Relaxed structures: SnTe

One point defect at a time was put into SnTe: Te vacancy; Li interstitial. The perfect cell has 32 atoms. Its lattice was held, and the atoms relaxed.

A neutral Te vacancy in SnTe (Fm-3m), 32-atom cell, relaxed in PBEsol (VASP):
31
Lattice="-8.8937 5.1348 3.6309 -8.8937 -5.1348 -3.6309 0 0 10.8926" pbc="T T T"
Te -11.126 -1.273 1.688
Te -6.67 -1.324 1.672
Sn -11.085 1.323 3.424
Sn -2.316 1.332 3.404
Sn -6.696 1.182 3.497
Sn -8.869 -2.447 3.598
Sn -15.773 0.936 3.769
Te -13.317 -0.015 5.318
Te -8.925 -0.005 5.325
Te -4.467 -0.011 5.321
Te -11.087 3.828 5.345
Te -6.664 3.829 5.325
Sn -15.773 -1.158 6.73
Sn -6.696 -1.332 7.053
Sn -13.302 2.545 7.128
Sn -4.393 2.531 7.118
Sn -11.085 -1.354 7.21
Sn -8.681 3.03 7.471
Te -15.563 1.246 8.93
Te -11.087 1.292 8.932
Te -6.664 1.273 8.939
Te -8.867 -2.594 8.977
Te -4.466 -2.553 8.957
Te -2.232 1.278 8.972
Sn -8.859 -0.028 10.758
Sn -4.369 0.003 10.847
Sn -13.263 0.069 10.754
Sn -11.21 3.765 10.856
Te -8.867 2.575 12.559
Te -4.466 2.571 12.604
Sn -8.86 5.11 14.385

A neutral Li interstitial in SnTe (Fm-3m), 32-atom cell, relaxed in PBEsol (VASP):
{"group": "I-43m", "cell": {"a": 12.578}, "sites": [["Li", "2a", 0, 0, 0], ["Sn", "8c", 0.1359, 0.1359, 0.8641], ["Sn", "24g", 0.1233, 0.1233, 0.3722], ["Te", "8c", 0.1263, 0.1263, 0.1263], ["Te", "24g", 0.1228, 0.3739, 0.3739]]}
